Relaxed structures: W2Ru3Ir3

One point defect at a time was put into W2Ru3Ir3: W vacancy (site 1 of 2); W-on-Ir antisite (site 1 of 3); Ir vacancy (site 2 of 3). The perfect cell has 32 atoms. Its lattice was held, and the atoms relaxed.

A neutral W vacancy (site 1 of 2) in W2Ru3Ir3 (Pm), 32-atom cell, relaxed in r2SCAN:
31
Lattice="2.743 -4.3703 4.7603 -2.743 -4.3703 -4.7603 8.1838 0 -4.7591" pbc="T T T"
Ir 1.332 -4.37 -7.128
Ru 4.109 -4.37 -7.141
Ir 6.809 -6.553 -5.561
Ir 6.809 -2.188 -5.561
Ir 4.065 -2.182 -5.537
Ru 0.004 -4.37 -4.784
W 2.73 -4.37 -4.773
Ru 5.442 -4.37 -4.803
W 8.197 -4.37 -4.733
Ru 2.703 -6.592 -3.25
W 5.465 -6.552 -3.182
Ru 8.185 -6.555 -3.188
W 5.465 -2.189 -3.182
Ru 8.185 -2.185 -3.188
Ru 2.703 -2.148 -3.25
Ir -1.371 -4.37 -2.398
Ru 1.39 -4.37 -2.413
Ir 4.05 -4.37 -2.395
Ru 6.837 -4.37 -2.399
Ir 9.54 -4.37 -2.384
Ir 1.368 -6.554 -0.803
Ir 4.107 -6.549 -0.772
Ir 1.368 -2.187 -0.803
Ir 4.107 -2.191 -0.772
Ir 6.808 -2.189 -0.777
Ru 2.745 -4.37 -0.019
Ru 8.196 -4.37 -0.009
W 10.897 -4.37 -0.012
W 2.75 -6.552 1.564
W 2.75 -2.189 1.564
Ru 4.122 -4.37 2.378

A neutral W vacancy (site 1 of 2) in W2Ru3Ir3 (Pm), 32-atom cell, relaxed in PBEsol:
31
Lattice="2.7331 -4.3535 4.7416 -2.7331 -4.3535 -4.7416 8.1545 0 -4.7406" pbc="T T T"
Ru 4.093 -4.354 -7.112
Ir 6.783 -6.529 -5.54
Ir 6.783 -2.178 -5.54
Ru 0.005 -4.354 -4.766
W 2.719 -4.354 -4.752
Ru 5.422 -4.354 -4.782
Ru 2.696 -6.563 -3.23
W 5.444 -6.528 -3.17
Ru 8.155 -6.529 -3.173
W 5.444 -2.179 -3.17
Ru 8.155 -2.178 -3.173
Ru 2.696 -2.144 -3.23
Ir -1.369 -4.354 -2.387
Ru 1.385 -4.354 -2.4
Ir 4.039 -4.354 -2.383
Ru 6.81 -4.354 -2.386
Ir 9.505 -4.354 -2.376
Ir 4.06 0 -2.361
Ir 1.365 -6.529 -0.802
Ir 4.093 -6.524 -0.771
Ir 6.784 -6.523 -0.777
Ir 1.365 -2.178 -0.802
Ir 4.093 -2.183 -0.771
Ir 6.784 -2.184 -0.777
W 0.012 -4.354 0.021
Ru 2.735 -4.354 -0.02
Ru 8.165 -4.354 -0.009
W 10.862 -4.354 -0.011
W 2.741 -6.527 1.558
W 2.741 -2.18 1.558
Ru 4.109 -4.354 2.365

A neutral W-on-Ir antisite (site 1 of 3) in W2Ru3Ir3 (Pm), 32-atom cell, relaxed in r2SCAN:
32
Lattice="2.743 -4.3703 4.7603 -2.743 -4.3703 -4.7603 8.1838 0 -4.7591" pbc="T T T"
Ru 4.076 -4.37 -7.138
Ir 6.798 -4.37 -7.148
Ir 6.815 -6.558 -5.558
Ir 6.815 -2.182 -5.558
W -2.738 -4.37 -4.757
Ru -0.01 -4.37 -4.803
W 2.722 -4.37 -4.76
Ru 5.431 -4.37 -4.773
Ru 2.721 -6.559 -3.179
W 5.471 -6.555 -3.196
W 0.023 -6.503 -3.207
Ru 8.2 -6.549 -3.186
W 0.023 -2.237 -3.207
Ru 2.721 -2.181 -3.179
W 5.471 -2.186 -3.196
Ru 8.2 -2.191 -3.186
Ru 1.381 -4.37 -2.39
Ir 4.077 -4.37 -2.401
Ru 6.807 -4.37 -2.388
W 9.541 -4.37 -2.396
Ir 1.367 -6.555 -0.801
Ir 4.087 -6.551 -0.809
Ir 6.835 -6.544 -0.807
Ir 1.367 -2.185 -0.801
Ir 4.087 -2.19 -0.809
Ir 6.835 -2.197 -0.807
W 0.003 -4.37 -0.004
Ru 2.711 -4.37 -0.024
W 5.454 -4.37 0.007
Ru 8.184 -4.37 -0.003
Ru 4.095 -4.37 2.386
Ir 6.826 -4.37 2.374

A neutral W-on-Ir antisite (site 1 of 3) in W2Ru3Ir3 (Pm), 32-atom cell, relaxed in PBEsol:
32
Lattice="2.7331 -4.3535 4.7416 -2.7331 -4.3535 -4.7416 8.1545 0 -4.7406" pbc="T T T"
Ru 4.063 -4.354 -7.109
Ir 6.771 -4.354 -7.119
Ir 6.79 -6.533 -5.538
Ir 6.79 -2.174 -5.538
Ru -0.012 -4.354 -4.782
Ru 5.413 -4.354 -4.755
W -2.726 -4.354 -4.737
W 2.713 -4.354 -4.742
W 0.021 -6.484 -3.192
Ru 2.712 -6.533 -3.165
W 5.449 -6.53 -3.182
Ru 8.17 -6.525 -3.172
W 0.021 -2.223 -3.192
Ru 2.712 -2.174 -3.165
W 5.449 -2.177 -3.182
Ru 8.17 -2.182 -3.172
Ru 1.376 -4.354 -2.379
Ir 4.061 -4.354 -2.39
Ru 6.783 -4.354 -2.378
W 9.505 -4.354 -2.386
Ir 1.365 -6.53 -0.801
Ir 4.071 -6.527 -0.806
Ir 6.813 -6.52 -0.806
Ir 1.365 -2.177 -0.801
Ir 4.071 -2.181 -0.806
Ir 6.813 -2.187 -0.806
W 0.002 -4.354 -0.008
Ru 2.703 -4.354 -0.024
W 5.437 -4.354 0.006
Ru 8.155 -4.354 -0.004
Ru 4.084 -4.354 2.376
Ir 6.8 -4.354 2.364

A neutral Ir vacancy (site 2 of 3) in W2Ru3Ir3 (Pm), 32-atom cell, relaxed in r2SCAN:
31
Lattice="2.743 -4.3703 4.7603 -2.743 -4.3703 -4.7603 8.1838 0 -4.7591" pbc="T T T"
Ru 4.099 -4.363 -7.164
Ir 6.807 -4.387 -7.117
Ir 4.098 -2.185 -5.55
Ir 6.81 -2.185 -5.56
Ru -0.009 -4.373 -4.776
W 2.714 -4.376 -4.752
Ru 5.485 -4.402 -4.802
W 8.156 -4.388 -4.777
W -0.013 -6.555 -3.153
Ru 2.715 -6.555 -3.181
W 5.466 -6.555 -3.227
Ru 8.194 -6.555 -3.176
Ru 2.713 -2.185 -3.185
W 5.472 -2.185 -3.206
Ru 8.172 -2.185 -3.191
Ru 1.364 -4.37 -2.391
Ir 4.083 -4.363 -2.394
Ru 6.842 -4.378 -2.404
Ir 9.549 -4.353 -2.357
Ir 1.371 -6.555 -0.802
Ir 4.095 -6.555 -0.817
Ir 1.363 -2.185 -0.799
Ir 4.082 -2.185 -0.789
Ir 6.83 -2.185 -0.811
Ru 2.734 -4.368 -0.016
W 5.457 -4.364 0.008
W 10.899 -4.352 -0.016
Ru 8.228 -4.338 -0.042
W 2.74 -6.555 1.573
Ru 4.107 -4.371 2.37
Ir 6.826 -4.378 2.366

A neutral Ir vacancy (site 2 of 3) in W2Ru3Ir3 (Pm), 32-atom cell, relaxed in PBEsol:
31
Lattice="2.7331 -4.3535 4.7416 -2.7331 -4.3535 -4.7416 8.1545 0 -4.7406" pbc="T T T"
Ir 6.78 -4.369 -7.091
Ru 4.085 -4.348 -7.134
Ir 4.082 -2.177 -5.533
Ir 6.786 -2.177 -5.538
Ru -0.01 -4.357 -4.758
Ru 5.463 -4.381 -4.783
W 8.126 -4.374 -4.758
W 2.706 -4.359 -4.736
Ru 2.706 -6.53 -3.167
W 5.45 -6.53 -3.217
Ru 8.166 -6.53 -3.161
Ru 2.705 -2.177 -3.171
W 5.451 -2.177 -3.192
Ru 8.146 -2.177 -3.176
W -0.015 -6.53 -3.14
Ru 1.36 -4.354 -2.378
Ru 6.818 -4.359 -2.392
Ir 4.068 -4.347 -2.385
Ir 9.513 -4.338 -2.349
Ir 1.368 -6.53 -0.799
Ir 4.079 -6.53 -0.815
Ir 1.358 -2.177 -0.796
Ir 4.066 -2.177 -0.787
Ir 6.81 -2.177 -0.809
Ru 2.723 -4.35 -0.016
W 5.44 -4.348 0.006
Ru 8.196 -4.326 -0.042
W 10.859 -4.333 -0.016
W 2.729 -6.53 1.567
Ru 4.093 -4.353 2.364
Ir 6.801 -4.36 2.357
